Relaxed structures: GdCo3B2

The amount of C in GdCo3B2 was varied, by putting it in place of one B atom in cells of 36, 18 and 12 atoms. In each cell the atoms and the lattice relaxed.

GdCo3B2 (P6/mmm), spin-polarized, relaxed in PBE+U (VASP):
{"group": "P6/mmm", "cell": {"a": 5.04, "c": 3.007}, "sites": [["B", "2c", "1/3", "2/3", 0], ["Co", "3g", 0, 0.5, 0.5], ["Gd", "1a", 0, 0, 0]]}

C substituting for B in GdCo3B2 (P6/mmm), 8.33% C, spin-polarized, relaxed in LDA (our DFT code):
{"group": "R32", "cell": {"a": 8.525, "c": 17.592}, "sites": [["B", "3a", 0, 0, 0], ["B", "6c", 0, 0, 0.1658], ["B", "6c", 0, 0, 0.3348], ["B", "9d", 0, 0.3369, 0], ["B", "9e", 0, 0.3402, 0.5], ["C", "3b", 0, 0, 0.5], ["Co", "18f", 0.0003, 0.1676, 0.9179], ["Co", "18f", 0.0006, 0.166, 0.2502], ["Co", "18f", 0.0008, 0.1655, 0.4212], ["Gd", "9d", 0, 0.6652, 0], ["Gd", "9e", 0, 0.6647, 0.5]]}

C substituting for B in GdCo3B2 (P6/mmm), 16.7% C, spin-polarized, relaxed in LDA (our DFT code):
{"group": "R32", "cell": {"a": 8.509, "c": 8.786}, "sites": [["B", "6c", 0, 0, 0.1705], ["B", "9e", 0, 0.3425, 0.5], ["C", "3b", 0, 0, 0.5], ["Co", "9d", 0, 0.1652, 0], ["Co", "18f", 0.0009, 0.1662, 0.6563], ["Gd", "9e", 0, 0.664, 0.5]]}

C substituting for B in GdCo3B2 (P6/mmm), 25% C, spin-polarized, relaxed in LDA (our DFT code) (doubtful):
12
Lattice="4.9124 0 0 -2.4562 4.2543 0 0 0 5.8335" pbc="T T T"
Gd 0 0 0
B 2.456 1.418 0
C 0 2.836 0
Co -1.214 2.135 1.405
Co 1.214 2.135 1.405
Co 0 4.238 1.405
Gd 0 0 2.917
B 2.456 1.418 2.917
B 0 2.836 2.917
Co -1.214 2.135 4.429
Co 1.214 2.135 4.429
Co 0 4.238 4.429

C substituting for B in GdCo3B2 (P6/mmm), 25% C, spin-polarized, relaxed in PBE+U (VASP) (doubtful):
12
Lattice="5.0172 0 0 -2.5086 4.345 0 0 0 5.991" pbc="T T T"
Gd 0 0 0
B 2.509 1.448 0
C 0 2.897 0
Co -1.24 2.181 1.443
Co 1.24 2.181 1.443
Co 0 4.328 1.443
Gd 0 0 2.996
B 2.509 1.448 2.996
B 0 2.897 2.996
Co -1.24 2.181 4.548
Co 1.24 2.181 4.548
Co 0 4.328 4.548
